Relaxed structures: WMoTe4

One point defect at a time was put into WMoTe4: Te-on-Mo antisite; W-on-Te antisite (next to 3 W). The perfect cell has 24 atoms. Its lattice was held, and the atoms relaxed.

A neutral Te-on-Mo antisite in WMoTe4 (P-6m2), 24-atom cell, relaxed in rev-vdW-DF2 (VASP):
{"group": "Amm2", "cell": {"a": 14.088, "b": 7.07, "c": 12.245}, "sites": [["Mo", "2b", 0.5, 0, 0.4769], ["Mo", "4e", 0.5, 0.2029, 0.2442], ["Te", "2b", 0.5, 0, 0.0486], ["Te", "4c", 0.1286, 0, 0.0001], ["Te", "4c", 0.1319, 0, 0.4988], ["Te", "4c", 0.3358, 0, 0.1939], ["Te", "4c", 0.3843, 0, 0.6604], ["Te", "8f", 0.1277, 0.2464, 0.7499], ["Te", "8f", 0.3663, 0.2458, 0.4053], ["W", "2a", 0, 0, 0.1672], ["W", "2a", 0, 0, 0.6626], ["W", "4d", 0, 0.2477, 0.4177]]}

A neutral W-on-Te antisite (next to 3 W) in WMoTe4 (P-6m2), 24-atom cell, relaxed in rev-vdW-DF2 (VASP):
{"group": "P3m1", "cell": {"a": 7.07, "c": 14.088}, "sites": [["Mo", "1a", 0, 0, 0.0018], ["Mo", "3d", 0.5007, 0.0014, 0.0049], ["Te", "1a", 0, 0, 0.6411], ["Te", "1c", "2/3", "1/3", 0.1338], ["Te", "1c", "2/3", "1/3", 0.8746], ["Te", "3d", 0.0021, 0.5011, 0.6231], ["Te", "3d", 0.0022, 0.5011, 0.3681], ["Te", "3d", 0.1644, 0.3288, 0.1327], ["Te", "3d", 0.168, 0.3359, 0.8748], ["W", "1a", 0, 0, 0.37], ["W", "1c", "2/3", "1/3", 0.4955], ["W", "3d", 0.1467, 0.2935, 0.4908]]}
